Trigonal PbZn3S4 from first principles

PbZn3S4 was modelled from CdZn3S4 (P3m1; itself made from ZnS by substitution) by replacing Cd by Pb.

Method
PBEsol: plane-wave DFT, gave the structure
B3LYP: hybrid DFT, at the PBEsol geometry
MACE-MPA-0: machine-learned potential, relaxed for itself

Computing times, on virtual CPUs of a shared Intel Xeon (Granite Rapids) server
Method | k-points | One run
PBEsol | 8×8×2 | 38 s on 1 CPU
r2SCAN | 8×8×2 | 46 s on 1 CPU
B3LYP | 4×4×1 | 68 s on 1 CPU
MACE-MPA-0 | n/a | under 1 s on 1 CPU
One run is the wall time to compute the 8-atom cell from scratch, at fixed geometry with those k-points, plus any analysis of its bands, orbitals and charges, which differs between methods.

A machine-learned potential finds that this structure, once disturbed, distorts and gains at least 40 meV per atom. Spin-orbit coupling is left out of the properties listed below, though the crystal holds Pb. The formation energy's elemental references include the S8 molecule.

Properties
Method | Band gap (eV) | Formation energy (eV/atom) | Volume per atom (Å³) | Harmonic-mean electron mass (m_e)
PBEsol | 0.67 | −0.652 | 22.12 | 0.637
B3LYP | 1.88 | n/a | n/a | n/a
MACE-MPA-0 | n/a | −0.657 | 23.25 | n/a

In PBEsol the gap is indirect; the valence edge is mainly S p; the conduction edge is mainly Pb p and S p.

Stability
At 0 K, PBEsol finds a vibration that is very soft or unstable.

Structure
data_PbZn3S4
_symmetry_space_group_name_H-M 'P3m1'
_symmetry_Int_Tables_number 156
_cell_length_a 3.845
_cell_length_b 3.845
_cell_length_c 13.822
_cell_angle_alpha 90
_cell_angle_beta 90
_cell_angle_gamma 120
loop_
_atom_site_label
_atom_site_fract_x
_atom_site_fract_y
_atom_site_fract_z
S1 0 0 0.9781
S2 0.6667 0.3333 0.4228
S3 0.3333 0.6667 0.6424
S4 0.3333 0.6667 0.201
Zn1 0.6667 0.3333 0.2505
Zn2 0.3333 0.6667 0.4711
Zn3 0.3333 0.6667 0.0294
Pb1 0 0 0.7548